Re2S3Se (P-6m2)

This crystal was built from Mo2S3Se (P-6m2; itself made from MoS2 by substitution) by replacing Mo by Re.

We optimised the atoms and lattice with plane-wave PBE+D3(BJ) in VASP, keeping the symmetry.

Computing times, on virtual CPUs of a shared server
Method | k-points | One run
PBE+D3(BJ) (VASP) | 12×12×2 | 3.4 min on 4 CPUs
One run is the wall time to compute the 12-atom cell from scratch, at fixed geometry with those k-points, plus any analysis of its bands, orbitals and charges, which differs between methods.

A machine-learned potential finds that this structure, once disturbed, distorts and gains at least 59 meV per atom. The density of states is a broadened average over interpolated bands, and can be 20% or more from the value at the Fermi level itself. The formation energy's elemental references include the S8 molecule.

The crystal is hexagonal (P-6m2). Its primitive cell in POSCAR format:
Re2S3Se
1.0
3.1394 0 0
-1.5697 2.7188 0
0 0 24.4006
S Se Re
6 2 4
Direct
0.3333 0.6667 0.9356
0.3333 0.6667 0.0644
0 0 0.6814
0.3333 0.6667 0.4356
0 0 0.3186
0.3333 0.6667 0.5644
0 0 0.8189
0 0 0.1811
0.3333 0.6667 0.7434
0 0 0
0.3333 0.6667 0.2566
0 0 0.5

Property | PBE+D3(BJ)
Formation energy (eV/atom) | −0.313
Volume per atom (Å³) | 17.36
Density of states within 0.4 eV of E_F (states/eV per atom) | 0.75

It has no band gap in PBE+D3(BJ), and the states at the Fermi level are mainly Re d. Local-orbital optB88-vdW in the program CP2K disagrees on the volume per atom, giving 18.72 Å³.